Relaxed structures: TiSiO4

In TiSiO4, every Ti atom was replaced by Sn or Hf. Each began in the structure of TiSiO4, and the atoms and the lattice relaxed within its symmetry.

SnSiO4 (P-3m1), held on the lattice of TiSiO4, relaxed in r2SCAN (VASP):
{"group": "P-3m1", "cell": {"a": 5.423, "c": 9.501}, "sites": [["O", "2d", "1/3", "2/3", 0.2925], ["O", "3e", 0, 0.5, 0], ["O", "3f", 0, 0.5, 0.5], ["Si", "2d", "1/3", "2/3", 0.4572], ["Sn", "2d", "1/3", "2/3", 0.0991]]}

SnSiO4 (P-3m1), held on the lattice of TiSiO4, relaxed in PBE (VASP):
{"group": "P-3m1", "cell": {"a": 5.464, "c": 9.551}, "sites": [["O", "2d", "1/3", "2/3", 0.2923], ["O", "3e", 0, 0.5, 0], ["O", "3f", 0, 0.5, 0.5], ["Si", "2d", "1/3", "2/3", 0.4572], ["Sn", "2d", "1/3", "2/3", 0.0988]]}
